Orthorhombic Ti3Ru3Ir2PtSn3 from first principles

Ti3Ru3Ir2PtSn3 was built from TiRuIrSn (I-4m2) by replacing 33.3% of the Ir by Pt in an ordered pattern.

The DFT code relaxed the cell in r2SCAN, with the DFT code's soft PAW datasets, plane waves to 500 eV, Gaussian smearing of 0.1 eV. A copy was also relaxed with the hybrid HSE06 and PBEsol.

Computing times, on virtual CPUs of a shared AMD EPYC server
Method | k-points | One run
r2SCAN | 7×7×7 | 2.4 min on 1 CPU
PBEsol | 7×7×7 | 1.7 min on 1 CPU
r2SCAN+D3(BJ)-ATM | 7×7×7 | 1.9 min on 1 CPU
HSE06 | 7×7×7 | 84 s on 16 CPUs
One run is the wall time to compute the 12-atom cell from scratch, at fixed geometry with those k-points, plus any analysis of its bands, orbitals and charges, which differs between methods.

HSE06 tends to make a metal's bands too wide and its moments too large, so a GGA is often nearer to measurement. The density of states is a broadened average over interpolated bands, and can be 20% or more from the value at the Fermi level itself.

{"space_group": "Imm2 (No. 44)", "abc_angstrom": [4.19, 12.56, 7.153], "angles": [90, 90, 90], "sites": [["Ti", "2a", 0, 0, 0.0102], ["Ti", "4d", 0, 0.3317, 0.9944], ["Ru", "4d", 0, 0.1648, 0.7512], ["Ru", "2b", 0.5, 0, 0.2481], ["Sn", "2a", 0, 0, 0.4961], ["Sn", "4d", 0, 0.3329, 0.5021], ["Pt", "2b", 0, 0.5, 0.2491], ["Ir", "4d", 0, 0.1682, 0.2505]]}

Formation energy (eV/atom): r2SCAN gives −0.620, HSE06 gives −0.768, PBEsol gives −0.579
Volume per atom (Å³): r2SCAN gives 15.68, HSE06 gives 15.50, PBEsol gives 15.45
Bulk modulus (GPa): r2SCAN gives 220, PBEsol gives 224
Density of states within 0.4 eV of E_F (states/eV per atom): r2SCAN gives 0.32, HSE06 gives 0.25, PBEsol gives 0.38
Shear modulus (GPa): r2SCAN gives 96, PBEsol gives 92
Debye temperature from elasticity (K): r2SCAN gives 374, PBEsol gives 366

It has no band gap in r2SCAN, and the states at the Fermi level are mainly Ti d and Ru d. It has none in HSE06 either.

At 0 K, PBEsol finds no imaginary vibration at the zone centre, though the machine-learned potential MACE-MPA-0 finds a vibration that is very soft or unstable.